Relaxed structures: In3AsSb2

In In3AsSb2, every In atom was replaced by Al or Ga. Each began in the structure of In3AsSb2, and the atoms and the lattice relaxed within its symmetry.

In3AsSb2 (Imm2), relaxed in PBE+D3(BJ) (GPAW):
{"group": "Imm2", "cell": {"a": 4.516, "b": 13.54, "c": 6.366}, "sites": [["As", "2a", 0, 0, 0.253], ["In", "2b", 0, 0.5, 0.9805], ["In", "4d", 0, 0.1583, 0.0099], ["Sb", "4d", 0, 0.3342, 0.2484]]}

In3AsSb2 (Imm2), relaxed in revPBE (SIESTA):
{"group": "Imm2", "cell": {"a": 4.642, "b": 13.916, "c": 6.546}, "sites": [["As", "2a", 0, 0, 0.2521], ["In", "2b", 0, 0.5, 0.9814], ["In", "4d", 0, 0.1585, 0.0094], ["Sb", "4d", 0, 0.3341, 0.2488]]}

Al3AsSb2 (Imm2), relaxed in PBE+D3(BJ) (GPAW):
{"group": "Imm2", "cell": {"a": 4.236, "b": 12.697, "c": 5.975}, "sites": [["Al", "2b", 0, 0.5, 0.9771], ["Al", "4d", 0, 0.1574, 0.0116], ["As", "2a", 0, 0, 0.253], ["Sb", "4d", 0, 0.3347, 0.2484]]}

Al3AsSb2 (Imm2), relaxed in revPBE (SIESTA):
{"group": "Imm2", "cell": {"a": 4.319, "b": 12.947, "c": 6.097}, "sites": [["Al", "2b", 0, 0.5, 0.9782], ["Al", "4d", 0, 0.1578, 0.0111], ["As", "2a", 0, 0, 0.2519], ["Sb", "4d", 0, 0.3346, 0.2489]]}

Ga3AsSb2 (Imm2), relaxed in PBEsol (VASP):
{"group": "Imm2", "cell": {"a": 4.224, "b": 12.653, "c": 5.951}, "sites": [["As", "2a", 0, 0, 0.2515], ["Ga", "2b", 0, 0.5, 0.9784], ["Ga", "4d", 0, 0.1577, 0.011], ["Sb", "4d", 0, 0.3344, 0.2491]]}
